Relaxed structures: Sr3CrN3

In Sr3CrN3, one Cr atom in 4 was replaced by Fe or Cu. All runs used one cell of 28 atoms, in which the atoms and the lattice relaxed.

Fe substituting for Cr in Sr3CrN3 (P63/m), 1 in 4, spin-polarized, relaxed in r2SCAN (VASP):
{"group": "P-6", "cell": {"a": 7.747, "c": 10.48}, "sites": [["Cr", "1f", "2/3", "1/3", 0.5], ["Cr", "2h", "1/3", "2/3", 0.2512], ["Fe", "1e", "2/3", "1/3", 0], ["N", "3j", 0.4285, 0.311, 0], ["N", "3k", 0.4355, 0.3155, 0.5], ["N", "6l", 0.1197, 0.4355, 0.2509], ["Sr", "3j", 0.0805, 0.3602, 0], ["Sr", "3k", 0.0843, 0.3565, 0.5], ["Sr", "6l", 0.3573, 0.273, 0.2479]]}

Fe substituting for Cr in Sr3CrN3 (P63/m), 1 in 4, spin-polarized, relaxed in PBEsol (VASP):
{"group": "P-6", "cell": {"a": 7.658, "c": 10.394}, "sites": [["Cr", "1f", "2/3", "1/3", 0.5], ["Cr", "2h", "1/3", "2/3", 0.2506], ["Fe", "1e", "2/3", "1/3", 0], ["N", "3j", 0.4302, 0.3129, 0], ["N", "3k", 0.4349, 0.3161, 0.5], ["N", "6l", 0.1194, 0.434, 0.2504], ["Sr", "3j", 0.083, 0.361, 0], ["Sr", "3k", 0.0866, 0.3579, 0.5], ["Sr", "6l", 0.3585, 0.2719, 0.2485]]}

Cu substituting for Cr in Sr3CrN3 (P63/m), 1 in 4, spin-polarized, relaxed in r2SCAN (VASP):
{"group": "P-6", "cell": {"a": 7.715, "c": 10.53}, "sites": [["Cr", "1f", "2/3", "1/3", 0.5], ["Cr", "2h", "1/3", "2/3", 0.2574], ["Cu", "1e", "2/3", "1/3", 0], ["N", "3j", 0.3919, 0.3001, 0], ["N", "3k", 0.4323, 0.3108, 0.5], ["N", "6l", 0.1212, 0.4321, 0.2538], ["Sr", "3j", 0.072, 0.372, 0], ["Sr", "3k", 0.085, 0.3593, 0.5], ["Sr", "6l", 0.3595, 0.2764, 0.2405]]}

Cu substituting for Cr in Sr3CrN3 (P63/m), 1 in 4, spin-polarized, relaxed in PBEsol (VASP):
{"group": "P-6", "cell": {"a": 7.637, "c": 10.434}, "sites": [["Cr", "1f", "2/3", "1/3", 0.5], ["Cr", "2h", "1/3", "2/3", 0.2571], ["Cu", "1e", "2/3", "1/3", 0], ["N", "3j", 0.3937, 0.3019, 0], ["N", "3k", 0.4318, 0.3107, 0.5], ["N", "6l", 0.1209, 0.4318, 0.2536], ["Sr", "3j", 0.0734, 0.3724, 0], ["Sr", "3k", 0.0871, 0.3611, 0.5], ["Sr", "6l", 0.3598, 0.2752, 0.2409]]}
